Ba2YCu5S6 (C2/m)

The starting structure is that of Ba2LaAg5S6 (C2/m), with La replaced by Y and Ag replaced by Cu.

How was it computed?
VASP relaxed the cell in PBE, with PBE PAW potentials (S, Cu, Y_sv, Ba_sv), a 500 eV cutoff, Gaussian smearing of 0.02 eV. That geometry also served for the hybrid HSE06 (VASP). A copy was also relaxed with the machine-learned potential MACE-MPA-0.

Computing times, on virtual CPUs of a shared server
Method | k-points | One run
PBE (VASP) | 6×6×2 | 3.9 min on 8 CPUs
HSE06 (VASP) | 3×3×1 | 7.8 min on 6 CPUs
MACE-MPA-0 | n/a | under 1 s on 1 CPU
One run is the wall time to compute the 14-atom cell from scratch, at fixed geometry with those k-points, plus any analysis of its bands, orbitals and charges, which differs between methods.

The HSE06 k-mesh misses a band edge, which was reached by a step of 0.09 eV along the PBE bands. The formation energy's elemental references include the S8 molecule.

Where are the atoms?
data_Ba2YCu5S6
_symmetry_space_group_name_H-M 'C2/m'
_symmetry_Int_Tables_number 12
_cell_length_a 13.874
_cell_length_b 4.05
_cell_length_c 10.257
_cell_angle_alpha 90
_cell_angle_beta 91.91
_cell_angle_gamma 90
loop_
_atom_site_label
_atom_site_fract_x
_atom_site_fract_y
_atom_site_fract_z
S1 0.4357 0 0.245
S2 0.1501 0 0.0739
S3 0.1284 0 0.442
Cu1 0.3845 0 0.0285
Cu2 0.0288 0 0.2534
Cu3 0 0 0
Y1 0 0.5 0.5
Ba1 0.2408 0 0.7274

What does the calculation predict?
Property | Method and value
Band gap (eV) | PBE gives 0.91, HSE06 gives 1.91
Formation energy (eV/atom) | PBE gives −1.105, MACE-MPA-0 gives −1.107
Volume per atom (Å³) | PBE gives 20.57, MACE-MPA-0 gives 20.73
Bulk modulus (GPa) | MACE-MPA-0 gives 51

In PBE the gap is indirect; the valence edge is mainly Cu d and S p; the conduction edge is mainly Y d and Ba d.

What is known of its stability?
At 0 K, MACE-MPA-0 finds no imaginary vibration in a supercell of 56 atoms.